Relaxed structures: Nb3Pt

In Nb3Pt, one Nb atom in 24 was replaced by Al, Sr or Y. All runs used one cell of 32 atoms, in which the atoms and the lattice relaxed.

Nb3Pt (Pm-3n), relaxed in r2SCAN+D3(BJ)-ATM:
{"group": "Pm-3n", "cell": {"a": 5.156}, "sites": [["Nb", "6d", 0, 0.25, 0.5], ["Pt", "2a", 0, 0, 0]]}

Al substituting for Nb in Nb3Pt (Pm-3n), 1 in 24, relaxed in r2SCAN:
{"group": "I-4m2", "cell": {"a": 10.313, "c": 10.351}, "sites": [["Al", "2c", 0, 0.5, 0.25], ["Nb", "2a", 0, 0, 0], ["Nb", "2b", 0, 0, 0.5], ["Nb", "2d", 0, 0.5, 0.75], ["Nb", "4e", 0, 0, 0.2505], ["Nb", "4f", 0, 0.5, 0.5069], ["Nb", "16j", 0.124, 0.2542, 0.3749], ["Nb", "16j", 0.1259, 0.2519, 0.8762], ["Pt", "8i", 0, 0.2455, 0.6271], ["Pt", "8i", 0, 0.2476, 0.1291]]}

Al substituting for Nb in Nb3Pt (Pm-3n), 1 in 24, relaxed in PBEsol:
{"group": "I-4m2", "cell": {"a": 10.238, "c": 10.269}, "sites": [["Al", "2c", 0, 0.5, 0.25], ["Nb", "2a", 0, 0, 0], ["Nb", "2b", 0, 0, 0.5], ["Nb", "2d", 0, 0.5, 0.75], ["Nb", "4e", 0, 0, 0.2503], ["Nb", "4f", 0, 0.5, 0.5066], ["Nb", "16j", 0.1242, 0.2535, 0.3747], ["Nb", "16j", 0.1258, 0.2514, 0.8758], ["Pt", "8i", 0, 0.2462, 0.6264], ["Pt", "8i", 0, 0.2487, 0.1283]]}

Al substituting for Nb in Nb3Pt (Pm-3n), 1 in 24, relaxed in r2SCAN+D3(BJ)-ATM:
{"group": "I-4m2", "cell": {"a": 10.284, "c": 10.321}, "sites": [["Al", "2c", 0, 0.5, 0.25], ["Nb", "2a", 0, 0, 0], ["Nb", "2b", 0, 0, 0.5], ["Nb", "2d", 0, 0.5, 0.75], ["Nb", "4e", 0, 0, 0.2506], ["Nb", "4f", 0, 0.5, 0.5067], ["Nb", "16j", 0.124, 0.2544, 0.375], ["Nb", "16j", 0.1258, 0.2521, 0.8765], ["Pt", "8i", 0, 0.2452, 0.6274], ["Pt", "8i", 0, 0.2472, 0.1294]]}

Al substituting for Nb in Nb3Pt (Pm-3n), 1 in 24, relaxed in HSE06:
{"group": "I-4m2", "cell": {"a": 10.276, "c": 10.312}, "sites": [["Al", "2c", 0, 0.5, 0.25], ["Nb", "2a", 0, 0, 0], ["Nb", "2b", 0, 0, 0.5], ["Nb", "2d", 0, 0.5, 0.75], ["Nb", "4e", 0, 0, 0.2507], ["Nb", "4f", 0, 0.5, 0.5071], ["Nb", "16j", 0.124, 0.2546, 0.3754], ["Nb", "16j", 0.1261, 0.2522, 0.877], ["Pt", "8i", 0, 0.2453, 0.6286], ["Pt", "8i", 0, 0.2457, 0.13]]}

Al substituting for Nb in Nb3Pt (Pm-3n), 1 in 24, relaxed in HSEsol:
{"group": "I-4m2", "cell": {"a": 10.211, "c": 10.245}, "sites": [["Al", "2c", 0, 0.5, 0.25], ["Nb", "2a", 0, 0, 0], ["Nb", "2b", 0, 0, 0.5], ["Nb", "2d", 0, 0.5, 0.75], ["Nb", "4e", 0, 0, 0.2507], ["Nb", "4f", 0, 0.5, 0.5072], ["Nb", "16j", 0.124, 0.2546, 0.3754], ["Nb", "16j", 0.1261, 0.2522, 0.877], ["Pt", "8i", 0, 0.2452, 0.6285], ["Pt", "8i", 0, 0.246, 0.13]]}

Sr substituting for Nb in Nb3Pt (Pm-3n), 1 in 24, relaxed in r2SCAN:
{"group": "I-4m2", "cell": {"a": 10.41, "c": 10.408}, "sites": [["Nb", "2a", 0, 0, 0], ["Nb", "2b", 0, 0, 0.5], ["Nb", "2d", 0, 0.5, 0.75], ["Nb", "4e", 0, 0, 0.2496], ["Nb", "4f", 0, 0.5, 0.5131], ["Nb", "16j", 0.1249, 0.2526, 0.8772], ["Nb", "16j", 0.1259, 0.2456, 0.379], ["Pt", "8i", 0, 0.239, 0.1248], ["Pt", "8i", 0, 0.2477, 0.631], ["Sr", "2c", 0, 0.5, 0.25]]}

Sr substituting for Nb in Nb3Pt (Pm-3n), 1 in 24, relaxed in PBEsol:
{"group": "I-4m2", "cell": {"a": 10.33, "c": 10.316}, "sites": [["Nb", "2a", 0, 0, 0], ["Nb", "2b", 0, 0, 0.5], ["Nb", "2d", 0, 0.5, 0.75], ["Nb", "4e", 0, 0, 0.2499], ["Nb", "4f", 0, 0.5, 0.5119], ["Nb", "16j", 0.1249, 0.2523, 0.8765], ["Nb", "16j", 0.1259, 0.2455, 0.3783], ["Pt", "8i", 0, 0.2402, 0.124], ["Pt", "8i", 0, 0.2485, 0.6293], ["Sr", "2c", 0, 0.5, 0.25]]}

Sr substituting for Nb in Nb3Pt (Pm-3n), 1 in 24, relaxed in r2SCAN+D3(BJ)-ATM:
{"group": "I-4m2", "cell": {"a": 10.38, "c": 10.376}, "sites": [["Nb", "2a", 0, 0, 0], ["Nb", "2b", 0, 0, 0.5], ["Nb", "2d", 0, 0.5, 0.75], ["Nb", "4e", 0, 0, 0.2497], ["Nb", "4f", 0, 0.5, 0.5128], ["Nb", "16j", 0.1249, 0.2528, 0.8775], ["Nb", "16j", 0.1258, 0.2458, 0.3791], ["Pt", "8i", 0, 0.239, 0.1253], ["Pt", "8i", 0, 0.2474, 0.6314], ["Sr", "2c", 0, 0.5, 0.25]]}

Sr substituting for Nb in Nb3Pt (Pm-3n), 1 in 24, relaxed in HSE06:
{"group": "I-4m2", "cell": {"a": 10.368, "c": 10.373}, "sites": [["Nb", "2a", 0, 0, 0], ["Nb", "2b", 0, 0, 0.5], ["Nb", "2d", 0, 0.5, 0.75], ["Nb", "4e", 0, 0, 0.2491], ["Nb", "4f", 0, 0.5, 0.513], ["Nb", "16j", 0.1252, 0.2529, 0.8778], ["Nb", "16j", 0.1257, 0.2458, 0.3797], ["Pt", "8i", 0, 0.238, 0.1254], ["Pt", "8i", 0, 0.2474, 0.6328], ["Sr", "2c", 0, 0.5, 0.25]]}

Sr substituting for Nb in Nb3Pt (Pm-3n), 1 in 24, relaxed in HSEsol:
{"group": "I-4m2", "cell": {"a": 10.301, "c": 10.297}, "sites": [["Nb", "2a", 0, 0, 0], ["Nb", "2b", 0, 0, 0.5], ["Nb", "2d", 0, 0.5, 0.75], ["Nb", "4e", 0, 0, 0.2493], ["Nb", "4f", 0, 0.5, 0.5125], ["Nb", "16j", 0.1252, 0.253, 0.8777], ["Nb", "16j", 0.1257, 0.2461, 0.3796], ["Pt", "8i", 0, 0.2383, 0.1256], ["Pt", "8i", 0, 0.2474, 0.6326], ["Sr", "2c", 0, 0.5, 0.25]]}

Y substituting for Nb in Nb3Pt (Pm-3n), 1 in 24, relaxed in r2SCAN:
{"group": "I-4m2", "cell": {"a": 10.384, "c": 10.403}, "sites": [["Nb", "2a", 0, 0, 0], ["Nb", "2b", 0, 0, 0.5], ["Nb", "2d", 0, 0.5, 0.75], ["Nb", "4e", 0, 0, 0.2495], ["Nb", "4f", 0, 0.5, 0.511], ["Nb", "16j", 0.1246, 0.2511, 0.8772], ["Nb", "16j", 0.1257, 0.2467, 0.3781], ["Pt", "8i", 0, 0.2445, 0.1263], ["Pt", "8i", 0, 0.2488, 0.6296], ["Y", "2c", 0, 0.5, 0.25]]}

Y substituting for Nb in Nb3Pt (Pm-3n), 1 in 24, relaxed in PBEsol:
{"group": "I-4m2", "cell": {"a": 10.306, "c": 10.315}, "sites": [["Nb", "2a", 0, 0, 0], ["Nb", "2b", 0, 0, 0.5], ["Nb", "2d", 0, 0.5, 0.75], ["Nb", "4e", 0, 0, 0.2496], ["Nb", "4f", 0, 0.5, 0.5099], ["Nb", "16j", 0.1247, 0.2508, 0.8764], ["Nb", "16j", 0.1257, 0.2465, 0.3774], ["Pt", "8i", 0, 0.2453, 0.1252], ["Pt", "8i", 0, 0.2495, 0.6281], ["Y", "2c", 0, 0.5, 0.25]]}

Y substituting for Nb in Nb3Pt (Pm-3n), 1 in 24, relaxed in r2SCAN+D3(BJ)-ATM:
{"group": "I-4m2", "cell": {"a": 10.354, "c": 10.372}, "sites": [["Nb", "2a", 0, 0, 0], ["Nb", "2b", 0, 0, 0.5], ["Nb", "2d", 0, 0.5, 0.75], ["Nb", "4e", 0, 0, 0.2496], ["Nb", "4f", 0, 0.5, 0.5107], ["Nb", "16j", 0.1246, 0.2515, 0.8777], ["Nb", "16j", 0.1256, 0.247, 0.3784], ["Pt", "8i", 0, 0.2442, 0.1271], ["Pt", "8i", 0, 0.2483, 0.6303], ["Y", "2c", 0, 0.5, 0.25]]}

Y substituting for Nb in Nb3Pt (Pm-3n), 1 in 24, relaxed in HSE06:
{"group": "I-4m2", "cell": {"a": 10.342, "c": 10.368}, "sites": [["Nb", "2a", 0, 0, 0], ["Nb", "2b", 0, 0, 0.5], ["Nb", "2d", 0, 0.5, 0.75], ["Nb", "4e", 0, 0, 0.2494], ["Nb", "4f", 0, 0.5, 0.5109], ["Nb", "16j", 0.1248, 0.2517, 0.8783], ["Nb", "16j", 0.1256, 0.2471, 0.3792], ["Pt", "8i", 0, 0.2431, 0.1278], ["Pt", "8i", 0, 0.2483, 0.632], ["Y", "2c", 0, 0.5, 0.25]]}

Y substituting for Nb in Nb3Pt (Pm-3n), 1 in 24, relaxed in HSEsol:
{"group": "I-4m2", "cell": {"a": 10.276, "c": 10.294}, "sites": [["Nb", "2a", 0, 0, 0], ["Nb", "2b", 0, 0, 0.5], ["Nb", "2d", 0, 0.5, 0.75], ["Nb", "4e", 0, 0, 0.2494], ["Nb", "4f", 0, 0.5, 0.5105], ["Nb", "16j", 0.1248, 0.2516, 0.8782], ["Nb", "16j", 0.1256, 0.2472, 0.3791], ["Pt", "8i", 0, 0.2433, 0.1278], ["Pt", "8i", 0, 0.2483, 0.6317], ["Y", "2c", 0, 0.5, 0.25]]}
